Relaxed structures: LaY2In

In LaY2In, every In atom was replaced by Ga, Cd or Sn. Each began in the structure of LaY2In, and the atoms and the lattice relaxed within its symmetry.

LaY2In (Pmm2), relaxed in LDA (VASP):
{"group": "Pmm2", "cell": {"a": 3.56, "b": 4.638, "c": 6.762}, "sites": [["In", "1d", 0.5, 0.5, 0.2494], ["La", "1a", 0, 0, 0.0003], ["Y", "1a", 0, 0, 0.4729], ["Y", "1d", 0.5, 0.5, 0.735]]}

LaY2In (Pmm2), relaxed in r2SCAN (our DFT code):
{"group": "Pmm2", "cell": {"a": 3.809, "b": 4.705, "c": 6.924}, "sites": [["In", "1d", 0.5, 0.5, 0.2485], ["La", "1a", 0, 0, 0.0044], ["Y", "1a", 0, 0, 0.4725], ["Y", "1d", 0.5, 0.5, 0.7321]]}

LaY2Ga (Pmm2), relaxed in r2SCAN (our DFT code) (doubtful: it relaxed to a cell whose proportions differ from the given one's by over 8%):
{"group": "Pmm2", "cell": {"a": 3.776, "b": 4.319, "c": 7.043}, "sites": [["Ga", "1d", 0.5, 0.5, 0.2569], ["La", "1a", 0, 0, 0.0208], ["Y", "1a", 0, 0, 0.4542], ["Y", "1d", 0.5, 0.5, 0.7256]]}

LaY2Cd (Pmm2), relaxed in r2SCAN (our DFT code):
{"group": "Pmm2", "cell": {"a": 3.705, "b": 4.743, "c": 6.98}, "sites": [["Cd", "1d", 0.5, 0.5, 0.2494], ["La", "1a", 0, 0, 0.0078], ["Y", "1a", 0, 0, 0.4761], ["Y", "1d", 0.5, 0.5, 0.7243]]}

LaY2Sn (P4mm), relaxed in LDA (VASP):
{"group": "P4mm", "cell": {"a": 4.146, "c": 6.574}, "sites": [["La", "1a", 0, 0, 0.0082], ["Sn", "1b", 0.5, 0.5, 0.2481], ["Y", "1a", 0, 0, 0.4634], ["Y", "1b", 0.5, 0.5, 0.7379]]}

LaY2Sn (started in P4mm), relaxed in r2SCAN (our DFT code):
{"group": "Pmm2", "cell": {"a": 4.284, "b": 4.293, "c": 6.724}, "sites": [["La", "1a", 0, 0, 0.0106], ["Sn", "1d", 0.5, 0.5, 0.2477], ["Y", "1a", 0, 0, 0.4643], ["Y", "1d", 0.5, 0.5, 0.7349]]}

LaY2Cd (Pmm2), held on the lattice of LaY2In, relaxed in PBEsol (our DFT code):
{"group": "Pmm2", "cell": {"a": 3.639, "b": 4.689, "c": 6.84}, "sites": [["Cd", "1d", 0.5, 0.5, 0.2483], ["La", "1a", 0, 0, 0.0048], ["Y", "1a", 0, 0, 0.4771], ["Y", "1d", 0.5, 0.5, 0.7275]]}

LaY2Cd (Pmm2), held on the lattice of LaY2In, relaxed in r2SCAN (our DFT code):
{"group": "Pmm2", "cell": {"a": 3.809, "b": 4.705, "c": 6.924}, "sites": [["Cd", "1d", 0.5, 0.5, 0.248], ["La", "1a", 0, 0, 0.0084], ["Y", "1a", 0, 0, 0.4769], ["Y", "1d", 0.5, 0.5, 0.7243]]}
